Relaxed structures: In2O3

Films of In2O3 with (0001) faces were cut to different thicknesses. Each has the bulk's composition, and bare surfaces. The in-plane lattice was held at the bulk's, and all atoms relaxed.

The (0001) surface of In2O3 (R-3c), 12.3 Å film, relaxed in PBE:
25
Lattice="5.5753 0 0 -2.7877 4.8284 0 0 0 24.594" pbc="T T F"
In 2.788 1.609 7.234
O -0.784 1.713 7.339
O 1.696 3.293 7.339
O -0.912 4.651 7.339
In 0 0 8.293
In 0 3.219 8.751
O 3.882 0.003 9.806
O 0.849 1.465 9.806
O 3.632 3.36 9.806
In 2.788 1.609 10.744
In 0 0 11.397
O 1.956 0.169 12.297
O 4.452 1.609 12.297
O 1.956 3.05 12.297
In 0 3.219 13.197
In 2.788 1.609 13.851
O 0.849 1.753 14.788
O -1.694 3.216 14.788
O 0.845 4.687 14.788
In 0 0 15.843
In 0 3.219 16.301
O -0.784 1.506 17.255
O 1.876 3.396 17.255
O -1.091 4.755 17.255
In 2.788 1.609 17.36

The (0001) surface of In2O3 (R-3c), 14.8 Å film, relaxed in PBE:
30
Lattice="5.5753 0 0 -2.7877 4.8284 0 0 0 27.0538" pbc="T T F"
In 2.788 1.609 7.244
O -0.784 1.712 7.342
O 1.697 3.293 7.342
O -0.913 4.651 7.342
In 0 0 8.295
In 0 3.219 8.751
O 3.879 0.003 9.81
O 0.851 1.468 9.81
O 3.634 3.358 9.81
In 2.788 1.609 10.762
In 0 0 11.389
O 1.946 0.183 12.306
O 4.444 1.593 12.306
O 1.974 3.052 12.306
In 0 3.219 13.145
In 2.788 1.609 13.909
O 0.814 1.777 14.748
O -1.656 3.235 14.748
O 0.842 4.645 14.748
In 0 0 15.664
In 0 3.219 16.292
O -0.846 1.471 17.244
O 1.937 3.36 17.244
O -1.091 4.826 17.244
In 2.788 1.609 18.302
In 0 0 18.759
O 3.7 0.177 19.712
O 1.091 1.535 19.712
O 3.572 3.116 19.712
In 0 3.219 19.809
